Relaxed structures: Nb3S4

In Nb3S4, one Nb atom in 12 was replaced by Rh, Gd or Er. All runs used one cell of 28 atoms, in which the atoms and the lattice relaxed.

Nb3S4 (P63/m), relaxed in PBEsol:
{"group": "P6_3/m", "cell": {"a": 9.538, "c": 3.341}, "sites": [["Nb", "6h", 0.1157, 0.4862, 0.75], ["S", "2c", "1/3", "2/3", 0.25], ["S", "6h", 0.0582, 0.7121, 0.75]]}

Rh substituting for Nb in Nb3S4 (P63/m), 1 in 12, relaxed in PBEsol:
28
Lattice="0 0 6.6926 9.5313 -0.0192 0 4.749 8.2779 0" pbc="T T T"
S 6.463 0.458 0.837
Rh 4.095 0.64 0.837
S 1.918 2.439 0.837
Nb 6.65 3.099 0.837
Nb 3.54 4.291 0.837
S 5.833 5.423 0.837
S 9.542 5.524 0.837
S 4.741 2.756 2.487
S 8.411 2.864 2.517
Nb 10.743 4.029 2.508
Nb 7.634 5.212 2.464
S 12.374 5.887 2.534
S 7.794 7.764 2.539
Nb 10.213 7.289 2.556
S 6.486 0.514 4.183
Nb 4.059 0.936 4.183
S 1.921 2.405 4.183
Nb 6.624 3.114 4.183
Nb 3.571 4.252 4.183
S 5.882 5.454 4.183
S 9.522 5.471 4.183
S 8.411 2.864 5.849
S 12.374 5.887 5.831
Nb 10.213 7.289 5.81
S 7.794 7.764 5.827
S 4.741 2.756 5.878
Nb 10.743 4.029 5.857
Nb 7.634 5.212 5.902

Rh substituting for Nb in Nb3S4 (P63/m), 1 in 12, relaxed in r2SCAN:
28
Lattice="0 0 6.7866 9.6385 -0.0095 0 4.8111 8.3869 0" pbc="T T T"
S 6.542 0.445 0.848
Rh 4.17 0.626 0.848
S 1.924 2.483 0.848
Nb 6.737 3.168 0.848
Nb 3.552 4.345 0.848
S 5.901 5.499 0.848
S 9.652 5.596 0.848
S 4.802 2.811 2.541
S 8.496 2.91 2.548
Nb 10.895 4.082 2.54
Nb 7.697 5.257 2.493
S 12.517 5.968 2.567
Nb 10.334 7.417 2.603
S 7.905 7.875 2.564
S 6.559 0.527 4.242
Nb 4.112 0.905 4.242
S 1.944 2.446 4.242
Nb 6.722 3.194 4.242
Nb 3.585 4.322 4.242
S 5.962 5.539 4.242
S 9.642 5.547 4.242
S 4.802 2.811 5.942
S 8.496 2.91 5.935
Nb 10.895 4.082 5.943
S 12.517 5.968 5.916
Nb 10.334 7.417 5.88
S 7.905 7.875 5.92
Nb 7.697 5.257 5.99

Rh substituting for Nb in Nb3S4 (P63/m), 1 in 12, relaxed in HSE06:
28
Lattice="0 0 6.7226 9.5902 -0.035 0 4.7647 8.33 0" pbc="T T T"
S 6.568 0.417 0.84
Rh 4.189 0.609 0.84
S 1.866 2.482 0.84
Nb 6.693 3.132 0.84
Nb 3.507 4.311 0.84
S 5.85 5.444 0.84
S 9.589 5.541 0.84
S 4.753 2.77 2.502
S 8.441 2.878 2.529
Nb 10.82 4.042 2.525
Nb 7.633 5.201 2.477
S 12.441 5.907 2.549
S 7.862 7.809 2.521
Nb 10.279 7.356 2.578
S 6.534 0.525 4.202
Nb 4.104 0.89 4.202
S 1.917 2.419 4.202
Nb 6.669 3.163 4.202
Nb 3.546 4.281 4.202
S 5.903 5.495 4.202
S 9.575 5.495 4.202
Nb 10.279 7.356 5.825
S 4.753 2.77 5.901
S 8.441 2.878 5.874
Nb 10.82 4.042 5.878
Nb 7.633 5.201 5.927
S 12.441 5.907 5.854
S 7.862 7.809 5.882

Gd substituting for Nb in Nb3S4 (P63/m), 1 in 12, spin-polarized, relaxed in PBEsol:
28
Lattice="0 0 6.7709 9.5184 -0.1382 0 4.6399 8.4151 0" pbc="T T T"
S 6.363 0.35 0.846
Gd 3.773 1.002 0.846
S 1.675 2.611 0.846
Nb 6.588 3.036 0.846
Nb 3.485 4.352 0.846
S 5.842 5.388 0.846
S 9.5 5.55 0.846
S 8.35 2.834 2.548
S 4.699 2.803 2.564
Nb 10.671 4.034 2.607
Nb 7.579 5.184 2.567
S 12.34 5.855 2.562
Nb 10.177 7.28 2.72
S 7.744 7.719 2.678
S 6.513 0.474 4.232
Nb 4.098 0.924 4.232
S 1.892 2.474 4.232
Nb 6.587 3.075 4.232
Nb 3.513 4.337 4.232
S 5.819 5.412 4.232
S 9.448 5.472 4.232
Nb 10.177 7.28 5.744
S 7.744 7.719 5.785
S 4.699 2.803 5.9
S 8.35 2.834 5.916
Nb 10.671 4.034 5.857
Nb 7.579 5.184 5.897
S 12.34 5.855 5.902

Gd substituting for Nb in Nb3S4 (P63/m), 1 in 12, spin-polarized, relaxed in r2SCAN:
28
Lattice="0 0 6.869 9.6512 -0.1621 0 4.6851 8.5219 0" pbc="T T T"
S 6.381 0.311 0.859
Gd 3.776 1.035 0.859
S 1.677 2.656 0.859
Nb 6.694 3.112 0.859
Nb 3.478 4.426 0.859
S 5.901 5.462 0.859
S 9.621 5.597 0.859
S 4.763 2.833 2.612
S 8.449 2.857 2.582
Nb 7.638 5.2 2.59
S 12.501 5.907 2.604
Nb 10.849 4.055 2.657
S 7.879 7.81 2.706
Nb 10.312 7.371 2.798
S 6.62 0.467 4.293
Nb 4.195 0.874 4.293
S 1.916 2.501 4.293
Nb 6.698 3.14 4.293
Nb 3.515 4.397 4.293
S 5.893 5.481 4.293
S 9.563 5.512 4.293
Nb 10.312 7.371 5.788
Nb 10.849 4.055 5.929
S 7.879 7.81 5.881
S 4.763 2.833 5.974
S 8.449 2.857 6.004
Nb 7.638 5.2 5.996
S 12.501 5.907 5.982

Gd substituting for Nb in Nb3S4 (P63/m), 1 in 12, spin-polarized, relaxed in HSE06:
28
Lattice="0 0 6.8129 9.6186 -0.1718 0 4.66 8.4788 0" pbc="T T T"
S 6.336 0.309 0.852
Gd 3.733 1.038 0.852
S 1.649 2.646 0.852
Nb 6.678 3.099 0.852
Nb 3.449 4.402 0.852
S 5.867 5.424 0.852
S 9.586 5.557 0.852
S 4.746 2.818 2.592
S 8.427 2.836 2.563
Nb 10.819 4.027 2.642
Nb 7.603 5.156 2.569
S 12.451 5.873 2.584
S 7.858 7.755 2.692
Nb 10.268 7.326 2.779
S 6.592 0.462 4.258
Nb 4.188 0.86 4.258
S 1.919 2.486 4.258
Nb 6.681 3.13 4.258
Nb 3.493 4.376 4.258
S 5.863 5.449 4.258
S 9.523 5.474 4.258
Nb 10.268 7.326 5.737
S 7.858 7.755 5.824
S 4.746 2.818 5.924
Nb 10.819 4.027 5.874
Nb 7.603 5.156 5.947
S 12.451 5.873 5.932
S 8.427 2.836 5.953
